Relaxed structures: Zr2TiGe2

In Zr2TiGe2, a fraction x of the Zr atoms was replaced by Nb. Every composition used one cell of 10 atoms with 4 of these sites, and the atoms and the lattice relaxed.

Zr3NbTi2Ge4 (Amm2), relaxed in PBEsol (Quantum ESPRESSO):
{"group": "Amm2", "cell": {"a": 3.687, "b": 9.765, "c": 9.689}, "sites": [["Ge", "2b", 0.5, 0, 0.1313], ["Ge", "2b", 0.5, 0, 0.8629], ["Ge", "4e", 0.5, 0.1304, 0.5041], ["Nb", "2a", 0, 0, 0.6697], ["Ti", "4e", 0.5, 0.2489, 0.7502], ["Zr", "2a", 0, 0, 0.3312], ["Zr", "4d", 0, 0.1713, 0.9981]]}

ZrNbTiGe2 (Cmmm), relaxed in PBEsol (Quantum ESPRESSO):
{"group": "Cmmm", "cell": {"a": 9.59, "b": 9.733, "c": 3.634}, "sites": [["Ge", "4h", 0.1366, 0, 0.5], ["Ge", "4j", 0, 0.3705, 0.5], ["Nb", "4g", 0.1671, 0.5, 0], ["Ti", "4f", 0.25, 0.25, 0.5], ["Zr", "4i", 0, 0.1712, 0]]}

ZrNb3Ti2Ge4 (Amm2), relaxed in PBEsol (Quantum ESPRESSO):
{"group": "Amm2", "cell": {"a": 3.58, "b": 9.563, "c": 9.637}, "sites": [["Ge", "2b", 0.5, 0, 0.3713], ["Ge", "2b", 0.5, 0, 0.6339], ["Ge", "4e", 0.5, 0.1347, 0.9969], ["Nb", "2a", 0, 0, 0.8286], ["Nb", "4d", 0, 0.168, 0.5022], ["Ti", "4e", 0.5, 0.2491, 0.7495], ["Zr", "2a", 0, 0, 0.169]]}

Nb2TiGe2 (P4/mbm), relaxed in PBEsol (Quantum ESPRESSO):
{"group": "P4/mbm", "cell": {"a": 6.742, "c": 3.536}, "sites": [["Ge", "4h", 0.1333, 0.3667, 0.5], ["Nb", "4g", 0.1689, 0.6689, 0], ["Ti", "2b", 0, 0, 0.5]]}
